Relaxed structures: SnGeSi12

One point defect at a time was put into SnGeSi12: Si vacancy (site 8 of 12); Si-on-Sn antisite; O interstitial. The perfect cell has 56 atoms. Its lattice was held, and the atoms relaxed.

SnGeSi12 (R3m), relaxed in r2SCAN:
{"group": "R3m", "cell": {"a": 3.915, "c": 67.251}, "sites": [["Ge", "3a", 0, 0, 0.9296], ["Si", "3a", 0, 0, 0.0343], ["Si", "3a", 0, 0, 0.0694], ["Si", "3a", 0, 0, 0.1808], ["Si", "3a", 0, 0, 0.2159], ["Si", "3a", 0, 0, 0.3212], ["Si", "3a", 0, 0, 0.3563], ["Si", "3a", 0, 0, 0.5029], ["Si", "3a", 0, 0, 0.6083], ["Si", "3a", 0, 0, 0.6433], ["Si", "3a", 0, 0, 0.7474], ["Si", "3a", 0, 0, 0.7821], ["Si", "3a", 0, 0, 0.8939], ["Sn", "3a", 0, 0, 0.4644]]}

A neutral Si vacancy (site 8 of 12) in SnGeSi12 (R3m), 56-atom cell, relaxed in r2SCAN:
{"group": "R3m", "cell": {"a": 7.829, "c": 67.251}, "sites": [["Ge", "3a", 0, 0, 0.0769], ["Ge", "9b", 0.1676, 0.3351, 0.4034], ["Si", "3a", 0, 0, 0.218], ["Si", "3a", 0, 0, 0.2529], ["Si", "3a", 0, 0, 0.357], ["Si", "3a", 0, 0, 0.3919], ["Si", "3a", 0, 0, 0.4953], ["Si", "3a", 0, 0, 0.6449], ["Si", "3a", 0, 0, 0.6805], ["Si", "3a", 0, 0, 0.7834], ["Si", "3a", 0, 0, 0.8185], ["Si", "3a", 0, 0, 0.9307], ["Si", "3a", 0, 0, 0.9659], ["Si", "9b", 0, 0.5, 0.1055], ["Si", "9b", 0.0001, 0.5001, 0.2527], ["Si", "9b", 0.0006, 0.5003, 0.6441], ["Si", "9b", 0.0008, 0.5004, 0.6793], ["Si", "9b", 0.001, 0.5005, 0.7821], ["Si", "9b", 0.0015, 0.5008, 0.2177], ["Si", "9b", 0.0028, 0.5014, 0.8174], ["Si", "9b", 0.1671, 0.3341, 0.2643], ["Si", "9b", 0.1672, 0.3343, 0.2995], ["Si", "9b", 0.1672, 0.3345, 0.8294], ["Si", "9b", 0.1689, 0.3379, 0.6913], ["Si", "9b", 0.1719, 0.3438, 0.7266], ["Sn", "3a", 0, 0, 0.5343], ["Sn", "9b", 0.1668, 0.3337, 0.8682]]}

A neutral Si vacancy (site 8 of 12) in SnGeSi12 (R3m), 56-atom cell, relaxed in PBEsol:
{"group": "R3m", "cell": {"a": 7.802, "c": 67.179}, "sites": [["Ge", "3a", 0, 0, 0.0815], ["Ge", "9b", 0.1679, 0.3358, 0.4035], ["Si", "3a", 0, 0, 0.2181], ["Si", "3a", 0, 0, 0.2531], ["Si", "3a", 0, 0, 0.3571], ["Si", "3a", 0, 0, 0.392], ["Si", "3a", 0, 0, 0.4935], ["Si", "3a", 0, 0, 0.6456], ["Si", "3a", 0, 0, 0.6816], ["Si", "3a", 0, 0, 0.7831], ["Si", "3a", 0, 0, 0.8182], ["Si", "3a", 0, 0, 0.9304], ["Si", "3a", 0, 0, 0.9657], ["Si", "9b", 0.0012, 0.5006, 0.6442], ["Si", "9b", 0.0012, 0.5006, 0.2524], ["Si", "9b", 0.0014, 0.5007, 0.6794], ["Si", "9b", 0.002, 0.501, 0.1056], ["Si", "9b", 0.0042, 0.5021, 0.2173], ["Si", "9b", 0.0066, 0.5033, 0.8164], ["Si", "9b", 0.0169, 0.5085, 0.7808], ["Si", "9b", 0.1675, 0.3349, 0.2644], ["Si", "9b", 0.1675, 0.335, 0.8291], ["Si", "9b", 0.1677, 0.3354, 0.2998], ["Si", "9b", 0.1703, 0.3405, 0.692], ["Si", "9b", 0.1754, 0.3507, 0.7275], ["Sn", "3a", 0, 0, 0.5329], ["Sn", "9b", 0.1671, 0.3341, 0.8679]]}

A neutral Si-on-Sn antisite in SnGeSi12 (R3m), 56-atom cell, relaxed in r2SCAN:
{"group": "R3m", "cell": {"a": 7.829, "c": 67.251}, "sites": [["Ge", "3a", 0, 0, 0.5711], ["Ge", "9b", 0.0005, 0.5002, 0.5705], ["Si", "3a", 0, 0, 0.0362], ["Si", "3a", 0, 0, 0.1437], ["Si", "3a", 0, 0, 0.1789], ["Si", "3a", 0, 0, 0.2842], ["Si", "3a", 0, 0, 0.3194], ["Si", "3a", 0, 0, 0.4291], ["Si", "3a", 0, 0, 0.4646], ["Si", "3a", 0, 0, 0.6072], ["Si", "3a", 0, 0, 0.7179], ["Si", "3a", 0, 0, 0.7526], ["Si", "3a", 0, 0, 0.8564], ["Si", "3a", 0, 0, 0.8916], ["Si", "3a", 0, 0, 0], ["Si", "9b", 0.0004, 0.5002, 0.6064], ["Si", "9b", 0.0009, 0.5004, 0.1785], ["Si", "9b", 0.0011, 0.5006, 0.1433], ["Si", "9b", 0.0036, 0.5018, 0.7517], ["Si", "9b", 0.0188, 0.5094, 0.7166], ["Si", "9b", 0.1669, 0.3339, 0.3306], ["Si", "9b", 0.167, 0.334, 0.7988], ["Si", "9b", 0.167, 0.334, 0.1901], ["Si", "9b", 0.1671, 0.3342, 0.2253], ["Si", "9b", 0.1671, 0.3342, 0.7636], ["Si", "9b", 0.168, 0.3361, 0.6181], ["Si", "9b", 0.1686, 0.3372, 0.6534], ["Sn", "9b", 0.0001, 0.5001, 0.0357]]}

A neutral Si-on-Sn antisite in SnGeSi12 (R3m), 56-atom cell, relaxed in PBEsol:
{"group": "R3m", "cell": {"a": 7.802, "c": 67.179}, "sites": [["Ge", "3a", 0, 0, 0.5712], ["Ge", "9b", 0.0005, 0.5003, 0.5705], ["Si", "3a", 0, 0, 0], ["Si", "3a", 0, 0, 0.0361], ["Si", "3a", 0, 0, 0.1438], ["Si", "3a", 0, 0, 0.1789], ["Si", "3a", 0, 0, 0.2843], ["Si", "3a", 0, 0, 0.3194], ["Si", "3a", 0, 0, 0.429], ["Si", "3a", 0, 0, 0.4645], ["Si", "3a", 0, 0, 0.6073], ["Si", "3a", 0, 0, 0.718], ["Si", "3a", 0, 0, 0.7527], ["Si", "3a", 0, 0, 0.8564], ["Si", "3a", 0, 0, 0.8915], ["Si", "9b", 0.0004, 0.5002, 0.6063], ["Si", "9b", 0.001, 0.5005, 0.1785], ["Si", "9b", 0.0013, 0.5007, 0.1432], ["Si", "9b", 0.0037, 0.5018, 0.7517], ["Si", "9b", 0.0191, 0.5095, 0.7166], ["Si", "9b", 0.167, 0.334, 0.3306], ["Si", "9b", 0.167, 0.3341, 0.7988], ["Si", "9b", 0.1671, 0.3342, 0.1901], ["Si", "9b", 0.1672, 0.3343, 0.7637], ["Si", "9b", 0.1672, 0.3345, 0.2252], ["Si", "9b", 0.1682, 0.3363, 0.6181], ["Si", "9b", 0.1689, 0.3378, 0.6534], ["Sn", "9b", 0.1667, 0.3333, 0.3689]]}

A neutral O interstitial in SnGeSi12 (R3m), 56-atom cell, relaxed in r2SCAN:
57
Lattice="-3.9147 6.7805 0 -3.9147 -6.7805 0 0 4.5204 22.4169" pbc="T T T"
Si -3.923 -2.246 0.818
Si -5.883 1.142 0.817
Si -1.971 1.143 0.81
Si -3.917 4.538 0.832
Si -3.932 -4.51 1.569
Si -5.879 -1.116 1.585
Si -1.967 -1.115 1.577
Si -3.929 2.271 1.575
Si -3.957 -4.52 3.917
Si -5.899 -1.127 3.933
Si -1.983 -1.122 3.928
Si -3.955 2.26 3.923
Ge -3.944 0.001 4.733
Ge -5.92 3.392 4.712
Ge -2.002 3.389 4.724
Ge -3.941 6.786 4.738
Si -3.961 -0.008 7.135
Si -5.95 3.379 7.11
Si -2.03 3.379 7.125
Si -3.96 6.779 7.145
Si -3.996 -2.273 7.877
Si -5.907 1.129 7.895
Si -2.008 1.121 7.89
Si -3.999 4.507 7.865
Si -4.111 -2.336 10.231
Si -2.001 1.078 10.245
Si -4.278 4.441 10.202
Si -5.818 1.231 10.251
Si -2.234 -1.185 10.987
Si -0.037 2.202 11.021
Si -3.893 2.294 11.015
O -3.318 5.471 11.027
Si -5.665 -0.895 11.193
Sn -3.884 2.381 13.613
Sn -5.808 5.64 13.573
Sn -3.935 9.013 13.61
Sn -5.605 -0.986 13.755
Si -3.824 6.747 14.633
Si -5.906 3.396 14.656
Si -1.903 3.483 14.66
Si -3.673 0.163 14.764
Si -5.849 3.416 16.996
Si -1.925 3.422 17.001
Si -3.891 6.802 16.981
Si -3.849 0.055 17.069
Si -3.884 -2.229 17.762
Si -5.85 1.157 17.753
Si -1.904 1.173 17.797
Si -3.888 4.548 17.751
Si -3.902 -2.234 20.12
Si -5.861 1.152 20.115
Si -1.923 1.164 20.144
Si -3.908 4.539 20.11
Si -3.902 2.28 20.875
Si -5.861 5.675 20.878
Si -1.954 5.67 20.87
Si -3.89 9.072 20.897

A neutral O interstitial in SnGeSi12 (R3m), 56-atom cell, relaxed in PBEsol:
57
Lattice="-3.9011 6.7569 0 -3.9011 -6.7569 0 0 4.5046 22.3929" pbc="T T T"
Si -3.907 -2.239 0.817
Si -5.861 1.136 0.818
Si -1.963 1.139 0.81
Si -3.901 4.52 0.836
Si -3.916 -4.494 1.565
Si -5.856 -1.113 1.585
Si -1.959 -1.11 1.574
Si -3.915 2.26 1.572
Si -3.943 -4.502 3.91
Si -5.876 -1.124 3.93
Si -1.974 -1.115 3.921
Si -3.943 2.25 3.917
Ge -3.928 0 4.73
Ge -5.898 3.384 4.708
Ge -1.997 3.374 4.719
Ge -3.923 6.765 4.731
Si -3.944 -0.007 7.129
Si -5.922 3.379 7.106
Si -2.023 3.369 7.117
Si -3.939 6.765 7.135
Si -3.979 -2.266 7.862
Si -5.88 1.139 7.878
Si -1.997 1.118 7.88
Si -3.974 4.506 7.856
Si -4.142 -2.357 10.205
Si -1.997 1.057 10.231
Si -5.786 1.247 10.227
Si -4.273 4.44 10.188
Si -2.271 -1.195 10.952
Si -0.036 2.176 10.995
Si -3.857 2.3 10.991
O -3.353 5.505 11.051
Si -5.653 -0.879 11.169
Sn -5.8 5.575 13.527
Sn -3.844 2.398 13.579
Sn -3.939 8.954 13.581
Sn -5.548 -0.936 13.729
Si -3.832 6.686 14.619
Si -5.9 3.346 14.653
Si -1.885 3.513 14.655
Si -3.614 0.193 14.769
Si -5.826 3.4 16.988
Si -1.919 3.401 16.99
Si -3.878 6.771 16.964
Si -3.838 0.044 17.07
Si -5.834 1.15 17.739
Si -3.872 4.529 17.739
Si -3.874 -2.234 17.75
Si -1.895 1.159 17.789
Si -3.885 -2.228 20.104
Si -5.841 1.142 20.096
Si -1.912 1.161 20.133
Si -3.896 4.517 20.095
Si -1.948 5.644 20.849
Si -3.89 2.266 20.855
Si -5.839 5.655 20.859
Si -3.871 9.041 20.882
